Ni2CuSn2 (P3m1)

Ni2CuSn2 was modelled from Ni2AuSn2 (P3m1; itself made from Pd2AuSn2 by substitution) by replacing Au by Cu.

We optimised the atoms and lattice with plane-wave r2SCAN in VASP, keeping the symmetry. For comparison we relaxed it with PBEsol (VASP) and the machine-learned potential PET-OMat-S.

Computing times, on virtual CPUs of a shared Intel Xeon server
Method | k-points | One run
r2SCAN (VASP) | 10×10×7 | not given
r2SCAN (GPAW) | 10×10×7 | 91 s on 8 CPUs
PBEsol (VASP) | 10×10×7 | not given
OFR2 (VASP) | 10×10×7 | not given
PET-OMat-S | n/a | under 1 s on 1 CPU
One run is the wall time to compute the 5-atom cell from scratch, at fixed geometry with those k-points, plus any analysis of its bands, orbitals and charges, which differs between methods.

The properties listed below are for a state with no moment on Ni. The density of states is a broadened average over interpolated bands, and can be 20% or more from the value at the Fermi level itself.

data_Ni2CuSn2
_symmetry_space_group_name_H-M 'P3m1'
_symmetry_Int_Tables_number 156
_cell_length_a 4.202
_cell_length_b 4.202
_cell_length_c 5.143
_cell_angle_alpha 90
_cell_angle_beta 90
_cell_angle_gamma 120
loop_
_atom_site_label
_atom_site_fract_x
_atom_site_fract_y
_atom_site_fract_z
Ni1 0.6667 0.3333 0.7706
Ni2 0.3333 0.6667 0.5032
Sn1 0.6667 0.3333 0.2632
Sn2 0 0 0.7087
Cu1 0.3333 0.6667 0.0042

Method | Formation energy (eV/atom) | Volume per atom (Å³) | Bulk modulus (GPa) | Density of states at E_F (states/eV per atom)
r2SCAN | −0.150 | 15.73 | n/a | 0.34
PBEsol | −0.228 | 15.51 | n/a | 0.36
PET-OMat-S | −0.181 | 16.14 | 119 | n/a

It has no band gap in r2SCAN.

At 0 K, PET-OMat-S finds no imaginary vibration in a supercell of 40 atoms.